Crystal record: Pd5Pt7Al4 (Amm2)

Pd5Pt7Al4 was derived from Pt3Al (P4/mbm) by replacing 41.7% of the Pt by Pd in an ordered pattern.

Structure relaxed by PBEsol in the program VASP. Also run on that structure: the hybrid HSE06 (VASP). Relaxed separately: the machine-learned potential PET-OMat-S.

Computing times, on virtual CPUs of a shared Intel Xeon server
Method | k-points | One run
PBEsol (VASP) | 6×6×4 | 4.5 min on 2 CPUs
r2SCAN (VASP) | 6×6×4 | 3.3 min on 4 CPUs
TM (VASP) | 6×6×4 | 2.8 min on 4 CPUs
HSE06 (VASP) | 6×6×4 | 40 min on 16 CPUs
PET-OMat-S | n/a | under 1 s on 1 CPU
One run is the wall time to compute the 16-atom cell from scratch, at fixed geometry with those k-points, plus any analysis of its bands, orbitals and charges, which differs between methods. HSE06 (VASP) takes its exact exchange from every second k-point along each axis.

Optical values are for the mean permittivity over polarisations, from direct transitions, broadened by 0.1 eV or more, and lack excitons, local fields and phonons. They have a k-mesh of their own (8×8×6), which can leave them a few per cent off. Free electrons have Gaussian fillings of 0.2 eV here, and an assumed damping of 0.1 eV. In tests on known metals, the reflectance of orange or red light was typically 5 points off, but up to 30 in coloured ones such as copper and gold. In tests on known crystals, the index and extinction at 193 nm were typically 0.1 off, and at times 0.6. HSE06 tends to make a metal's bands too wide and its moments too large, so a GGA is often nearer to measurement. The density of states is a broadened average over interpolated bands, and can be 20% or more from the value at the Fermi level itself.

The crystal is orthorhombic (Amm2). Its primitive cell in extended XYZ format, in Å:
16
Lattice="5.4048 0.0042 0 0.0042 5.4048 0 0 0 7.9143" pbc="T T T"
Al 0.005 2.705 2.122
Al 0.005 2.705 5.793
Al 2.705 5.405 2.123
Al 2.705 5.405 5.791
Pd 5.4 0.009 1.948
Pd 5.4 0.009 5.966
Pd 2.71 2.699 5.966
Pd 2.71 2.699 1.948
Pd 4.021 1.321 3.957
Pt 0.996 3.696 0
Pt 4.408 1.708 0
Pt 1.705 0.996 0
Pt 3.701 4.41 0
Pt 1.392 4.092 3.957
Pt 1.318 1.389 3.957
Pt 4.094 4.022 3.957

Property | Method and value
Formation energy (eV/atom) | PBEsol gives −0.697, PET-OMat-S gives −0.691
Volume per atom (Å³) | PBEsol gives 14.45, PET-OMat-S gives 15.02
Reflectance at 589 nm (%) | PBEsol gives 60.5
Refractive index at 589 nm | PBEsol gives 3.54
Extinction coefficient at 193 nm | PBEsol gives 1.68
Bulk modulus (GPa) | PET-OMat-S gives 187
Density of states within 0.4 eV of E_F (states/eV per atom) | PBEsol gives 0.58, HSE06 gives 0.41

It has no band gap in PBEsol, and the states at the Fermi level are mainly Pt d and Pd d. It has none in HSE06 either.

At 0 K, PET-OMat-S finds no imaginary vibration in a supercell of 64 atoms. Its PBEsol energy of mixing from Pt3Al and Pd3Al in the P4/mbm structure is −7 meV/atom.